Relaxed structures: Nb2ZrSeTe5

Biaxial strain was applied to Nb2ZrSeTe5 in the (0001) plane. Positive strain is tensile. The atoms and the rest of the lattice relaxed, so that the only stress is the imposed one.

Nb2ZrSeTe5 (P3m1), relaxed in rev-vdW-DF2 (Quantum ESPRESSO):
{"group": "P3m1", "cell": {"a": 3.719, "c": 20.052}, "sites": [["Nb", "1a", 0, 0, 0.3447], ["Nb", "1a", 0, 0, 0.66], ["Se", "1b", "1/3", "2/3", 0.4213], ["Te", "1b", "1/3", "2/3", 0.0958], ["Te", "1b", "1/3", "2/3", 0.7508], ["Te", "1c", "2/3", "1/3", 0.2525], ["Te", "1c", "2/3", "1/3", 0.5691], ["Te", "1c", "2/3", "1/3", 0.9053], ["Zr", "1a", 0, 0, 0.0006]]}

Nb2ZrSeTe5 (P3m1), -2.4% biaxial strain in the (0001) plane, relaxed in r2SCAN+D3(BJ) (VASP):
{"group": "P3m1", "cell": {"a": 3.642, "c": 20.461}, "sites": [["Nb", "1a", 0, 0, 0.3456], ["Nb", "1a", 0, 0, 0.6591], ["Se", "1b", "1/3", "2/3", 0.4213], ["Te", "1b", "1/3", "2/3", 0.0946], ["Te", "1b", "1/3", "2/3", 0.7488], ["Te", "1c", "2/3", "1/3", 0.2547], ["Te", "1c", "2/3", "1/3", 0.5695], ["Te", "1c", "2/3", "1/3", 0.9061], ["Zr", "1a", 0, 0, 0.0003]]}

Nb2ZrSeTe5 (P3m1), -2.4% biaxial strain in the (0001) plane, relaxed in rev-vdW-DF2 (Quantum ESPRESSO):
{"group": "P3m1", "cell": {"a": 3.631, "c": 20.466}, "sites": [["Nb", "1a", 0, 0, 0.3455], ["Nb", "1a", 0, 0, 0.6592], ["Se", "1b", "1/3", "2/3", 0.4225], ["Te", "1b", "1/3", "2/3", 0.096], ["Te", "1b", "1/3", "2/3", 0.7502], ["Te", "1c", "2/3", "1/3", 0.2534], ["Te", "1c", "2/3", "1/3", 0.5683], ["Te", "1c", "2/3", "1/3", 0.9047], ["Zr", "1a", 0, 0, 0.0003]]}

Nb2ZrSeTe5 (P3m1), -1.2% biaxial strain in the (0001) plane, relaxed in r2SCAN+D3(BJ) (VASP):
{"group": "P3m1", "cell": {"a": 3.687, "c": 20.285}, "sites": [["Nb", "1a", 0, 0, 0.3454], ["Nb", "1a", 0, 0, 0.6594], ["Se", "1b", "1/3", "2/3", 0.4207], ["Te", "1b", "1/3", "2/3", 0.0944], ["Te", "1b", "1/3", "2/3", 0.7488], ["Te", "1c", "2/3", "1/3", 0.2545], ["Te", "1c", "2/3", "1/3", 0.5699], ["Te", "1c", "2/3", "1/3", 0.9064], ["Zr", "1a", 0, 0, 0.0004]]}

Nb2ZrSeTe5 (P3m1), -1.2% biaxial strain in the (0001) plane, relaxed in rev-vdW-DF2 (Quantum ESPRESSO):
{"group": "P3m1", "cell": {"a": 3.675, "c": 20.232}, "sites": [["Nb", "1a", 0, 0, 0.3449], ["Nb", "1a", 0, 0, 0.6598], ["Se", "1b", "1/3", "2/3", 0.4218], ["Te", "1b", "1/3", "2/3", 0.096], ["Te", "1b", "1/3", "2/3", 0.7507], ["Te", "1c", "2/3", "1/3", 0.2526], ["Te", "1c", "2/3", "1/3", 0.5688], ["Te", "1c", "2/3", "1/3", 0.905], ["Zr", "1a", 0, 0, 0.0005]]}

Nb2ZrSeTe5 (P3m1), +1.2% biaxial strain in the (0001) plane, relaxed in r2SCAN+D3(BJ) (VASP):
{"group": "P3m1", "cell": {"a": 3.777, "c": 19.978}, "sites": [["Nb", "1a", 0, 0, 0.3454], ["Nb", "1a", 0, 0, 0.6593], ["Se", "1b", "1/3", "2/3", 0.4198], ["Te", "1b", "1/3", "2/3", 0.0942], ["Te", "1b", "1/3", "2/3", 0.7482], ["Te", "1c", "2/3", "1/3", 0.255], ["Te", "1c", "2/3", "1/3", 0.5703], ["Te", "1c", "2/3", "1/3", 0.9071], ["Zr", "1a", 0, 0, 0.0007]]}

Nb2ZrSeTe5 (P3m1), +1.2% biaxial strain in the (0001) plane, relaxed in rev-vdW-DF2 (Quantum ESPRESSO):
{"group": "P3m1", "cell": {"a": 3.764, "c": 19.876}, "sites": [["Nb", "1a", 0, 0, 0.3447], ["Nb", "1a", 0, 0, 0.6602], ["Se", "1b", "1/3", "2/3", 0.4208], ["Te", "1b", "1/3", "2/3", 0.0957], ["Te", "1b", "1/3", "2/3", 0.7506], ["Te", "1c", "2/3", "1/3", 0.2525], ["Te", "1c", "2/3", "1/3", 0.5694], ["Te", "1c", "2/3", "1/3", 0.9055], ["Zr", "1a", 0, 0, 0.0007]]}

Nb2ZrSeTe5 (P3m1), +2.4% biaxial strain in the (0001) plane, relaxed in r2SCAN+D3(BJ) (VASP):
{"group": "P3m1", "cell": {"a": 3.822, "c": 19.813}, "sites": [["Nb", "1a", 0, 0, 0.3451], ["Nb", "1a", 0, 0, 0.6596], ["Se", "1b", "1/3", "2/3", 0.4191], ["Te", "1b", "1/3", "2/3", 0.094], ["Te", "1b", "1/3", "2/3", 0.7482], ["Te", "1c", "2/3", "1/3", 0.255], ["Te", "1c", "2/3", "1/3", 0.5707], ["Te", "1c", "2/3", "1/3", 0.9075], ["Zr", "1a", 0, 0, 0.0008]]}

Nb2ZrSeTe5 (P3m1), +2.4% biaxial strain in the (0001) plane, relaxed in rev-vdW-DF2 (Quantum ESPRESSO):
{"group": "P3m1", "cell": {"a": 3.809, "c": 19.699}, "sites": [["Nb", "1a", 0, 0, 0.3446], ["Nb", "1a", 0, 0, 0.6602], ["Se", "1b", "1/3", "2/3", 0.4203], ["Te", "1b", "1/3", "2/3", 0.0957], ["Te", "1b", "1/3", "2/3", 0.7504], ["Te", "1c", "2/3", "1/3", 0.2526], ["Te", "1c", "2/3", "1/3", 0.5695], ["Te", "1c", "2/3", "1/3", 0.9058], ["Zr", "1a", 0, 0, 0.0009]]}

Nb2ZrSeTe5 (P3m1), +2.4% biaxial strain in the (0001) plane, other dimensions held, relaxed in r2SCAN+D3(BJ) (VASP):
{"group": "P3m1", "cell": {"a": 3.822, "c": 20.134}, "sites": [["Nb", "1a", 0, 0, 0.3456], ["Nb", "1a", 0, 0, 0.6592], ["Se", "1b", "1/3", "2/3", 0.4185], ["Te", "1b", "1/3", "2/3", 0.0926], ["Te", "1b", "1/3", "2/3", 0.7467], ["Te", "1c", "2/3", "1/3", 0.2566], ["Te", "1c", "2/3", "1/3", 0.5716], ["Te", "1c", "2/3", "1/3", 0.9085], ["Zr", "1a", 0, 0, 0.0006]]}

Nb2ZrSeTe5 (P3m1), +2.4% biaxial strain in the (0001) plane, other dimensions held, relaxed in rev-vdW-DF2 (Quantum ESPRESSO):
{"group": "P3m1", "cell": {"a": 3.809, "c": 20.045}, "sites": [["Nb", "1a", 0, 0, 0.345], ["Nb", "1a", 0, 0, 0.66], ["Se", "1b", "1/3", "2/3", 0.4195], ["Te", "1b", "1/3", "2/3", 0.094], ["Te", "1b", "1/3", "2/3", 0.749], ["Te", "1c", "2/3", "1/3", 0.2543], ["Te", "1c", "2/3", "1/3", 0.5707], ["Te", "1c", "2/3", "1/3", 0.9069], ["Zr", "1a", 0, 0, 0.0005]]}
